Relaxed structures: BaMgAu2

The outermost plane of Au on both faces of a (11-20) film of BaMgAu2 was replaced by Cu, Pd or Ag. The film has 24 atoms in its cell. They relaxed, at the in-plane lattice that an earlier step gave it.

A (11-20) film of BaMgAu2, about 14 Å thick (on the ordered crystal's own axes), relaxed in PBEsol:
24
Lattice="7.6937 0.0004 0 -1.9776 5.7699 0 0 0 24.7234" pbc="T T F"
Ba 2.858 2.885 6.5
Au 5.169 0.575 6.606
Mg -0.989 2.885 6.563
Au 0.547 5.195 6.606
Ba 0 0 8.781
Mg 3.847 0 8.9
Au 5.271 2.41 8.878
Au 0.445 3.36 8.878
Au 5.228 0.556 11.194
Mg -0.989 2.885 11.19
Ba 2.858 2.885 11.207
Au 0.488 5.214 11.194
Ba 0 0 13.516
Mg 3.847 0 13.533
Au 5.323 2.33 13.53
Au 0.393 3.441 13.53
Au 5.28 0.475 15.845
Mg -0.989 2.885 15.824
Au 0.436 5.295 15.845
Ba 2.858 2.885 15.943
Au 5.383 2.311 18.118
Au 0.333 3.46 18.118
Ba 0 0 18.224
Mg 3.847 0 18.16

A (11-20) film of BaMgAu2, about 14 Å thick (on the ordered crystal's own axes), relaxed in r2SCAN:
24
Lattice="7.6937 0.0004 0 -1.9776 5.7699 0 0 0 24.7234" pbc="T T F"
Ba 2.858 2.885 6.328
Au 5.191 0.572 6.525
Mg -0.989 2.885 6.495
Au 0.525 5.198 6.525
Ba 0 0 8.731
Mg 3.847 0 8.835
Au 5.26 2.419 8.828
Au 0.457 3.351 8.828
Au 5.233 0.547 11.171
Mg -0.989 2.885 11.173
Ba 2.858 2.885 11.188
Au 0.483 5.223 11.171
Ba 0 0 13.536
Mg 3.847 0 13.55
Au 5.319 2.338 13.552
Au 0.397 3.432 13.552
Au 5.292 0.467 15.895
Mg -0.989 2.885 15.889
Au 0.424 5.304 15.895
Ba 2.858 2.885 15.993
Mg 3.847 0 18.229
Au 5.361 2.314 18.199
Au 0.355 3.457 18.199
Ba 0 0 18.395

A (11-20) film of BaMgAu2, about 14 Å thick (on the ordered crystal's own axes), with Cu for the outermost Au, relaxed in PBEsol:
24
Lattice="7.6937 0.0004 0 -1.9776 5.7699 0 0 0 24.7221" pbc="T T F"
Mg -0.989 2.885 6.523
Ba 2.858 2.885 6.537
Cu 4.944 0.613 6.748
Cu 0.772 5.157 6.748
Ba 0 0 8.811
Au 5.289 2.325 8.773
Au 0.427 3.445 8.773
Mg 3.847 0 8.991
Mg -0.989 2.885 11.118
Au 5.24 0.545 11.238
Ba 2.858 2.885 11.2
Au 0.476 5.226 11.238
Ba 0 0 13.522
Au 5.312 2.341 13.484
Au 0.404 3.429 13.484
Mg 3.847 0 13.604
Mg -0.989 2.885 15.731
Au 5.263 0.56 15.95
Ba 2.858 2.885 15.911
Au 0.453 5.21 15.95
Cu 5.608 2.272 17.974
Cu 0.108 3.498 17.974
Ba 0 0 18.185
Mg 3.847 0 18.199

A (11-20) film of BaMgAu2, about 14 Å thick (on the ordered crystal's own axes), with Cu for the outermost Au, relaxed in r2SCAN:
24
Lattice="7.6937 0.0004 0 -1.9776 5.7699 0 0 0 24.7221" pbc="T T F"
Ba 2.858 2.885 6.342
Mg -0.989 2.885 6.449
Cu 4.94 0.62 6.683
Cu 0.776 5.151 6.683
Ba 0 0 8.749
Au 5.273 2.337 8.709
Au 0.443 3.433 8.709
Mg 3.847 0 8.944
Mg -0.989 2.885 11.09
Au 5.244 0.538 11.222
Ba 2.858 2.885 11.172
Au 0.472 5.232 11.222
Au 5.308 2.347 13.5
Au 0.409 3.423 13.5
Ba 0 0 13.55
Mg 3.847 0 13.632
Mg -0.989 2.885 15.778
Au 5.279 0.549 16.013
Ba 2.858 2.885 15.974
Au 0.437 5.222 16.013
Cu 5.611 2.266 18.039
Cu 0.105 3.505 18.039
Mg 3.847 0 18.273
Ba 0 0 18.38

A (11-20) film of BaMgAu2, about 14 Å thick (on the ordered crystal's own axes), with Pd for the outermost Au, relaxed in PBEsol:
24
Lattice="7.6937 0.0004 0 -1.9776 5.7699 0 0 0 24.7221" pbc="T T F"
Ba 2.858 2.885 6.443
Mg -0.989 2.885 6.556
Pd 5.043 0.714 6.691
Pd 0.673 5.057 6.691
Ba 0 0 8.711
Mg 3.847 0 8.888
Au 5.269 2.398 8.861
Au 0.448 3.373 8.861
Mg -0.989 2.885 11.142
Au 5.214 0.553 11.207
Ba 2.858 2.885 11.223
Au 0.502 5.217 11.207
Ba 0 0 13.5
Au 5.337 2.332 13.515
Au 0.379 3.438 13.515
Mg 3.847 0 13.58
Mg -0.989 2.885 15.834
Au 5.283 0.488 15.861
Au 0.433 5.282 15.861
Ba 2.858 2.885 16.011
Pd 5.509 2.172 18.032
Pd 0.207 3.598 18.032
Mg 3.847 0 18.166
Ba 0 0 18.279

A (11-20) film of BaMgAu2, about 14 Å thick (on the ordered crystal's own axes), with Pd for the outermost Au, relaxed in r2SCAN:
24
Lattice="7.6937 0.0004 0 -1.9776 5.7699 0 0 0 24.7221" pbc="T T F"
Ba 2.858 2.885 6.286
Mg -0.989 2.885 6.491
Pd 5.059 0.706 6.619
Pd 0.657 5.064 6.619
Ba 0 0 8.659
Mg 3.847 0 8.83
Au 5.253 2.404 8.808
Au 0.463 3.366 8.808
Mg -0.989 2.885 11.108
Au 5.219 0.542 11.192
Ba 2.858 2.885 11.205
Au 0.497 5.229 11.192
Ba 0 0 13.517
Au 5.332 2.344 13.53
Au 0.384 3.427 13.53
Mg 3.847 0 13.614
Au 5.299 0.481 15.914
Mg -0.989 2.885 15.892
Au 0.417 5.289 15.914
Ba 2.858 2.885 16.063
Pd 5.492 2.179 18.103
Pd 0.224 3.591 18.103
Mg 3.847 0 18.231
Ba 0 0 18.436

A (11-20) film of BaMgAu2, about 14 Å thick (on the ordered crystal's own axes), with Ag for the outermost Au, relaxed in PBEsol:
24
Lattice="7.6937 0.0004 0 -1.9776 5.7699 0 0 0 24.7221" pbc="T T F"
Ag 5.16 0.543 6.541
Mg -0.989 2.885 6.548
Ba 2.858 2.885 6.548
Ag 0.556 5.228 6.541
Au 5.281 2.361 8.827
Au 0.435 3.409 8.827
Ba 0 0 8.866
Mg 3.847 0 8.911
Au 5.227 0.551 11.208
Mg -0.989 2.885 11.162
Ba 2.858 2.885 11.199
Au 0.489 5.22 11.208
Ba 0 0 13.523
Au 5.324 2.335 13.514
Au 0.392 3.435 13.514
Mg 3.847 0 13.56
Mg -0.989 2.885 15.811
Au 5.27 0.524 15.895
Ba 2.858 2.885 15.856
Au 0.446 5.246 15.895
Ba 0 0 18.174
Mg 3.847 0 18.175
Ag 5.391 2.343 18.181
Ag 0.325 3.428 18.181

A (11-20) film of BaMgAu2, about 14 Å thick (on the ordered crystal's own axes), with Ag for the outermost Au, relaxed in r2SCAN:
24
Lattice="7.6937 0.0004 0 -1.9776 5.7699 0 0 0 24.7221" pbc="T T F"
Ba 2.858 2.885 6.357
Ag 5.17 0.541 6.451
Mg -0.989 2.885 6.472
Ag 0.546 5.229 6.451
Ba 0 0 8.809
Au 5.267 2.368 8.764
Au 0.449 3.402 8.764
Mg 3.847 0 8.86
Mg -0.989 2.885 11.138
Au 5.233 0.543 11.191
Ba 2.858 2.885 11.174
Au 0.483 5.227 11.191
Ba 0 0 13.548
Au 5.318 2.342 13.531
Au 0.398 3.428 13.531
Mg 3.847 0 13.585
Mg -0.989 2.885 15.862
Ba 2.858 2.885 15.913
Au 5.285 0.517 15.958
Au 0.432 5.253 15.958
Mg 3.847 0 18.25
Ag 5.382 2.344 18.271
Ag 0.334 3.426 18.271
Ba 0 0 18.365
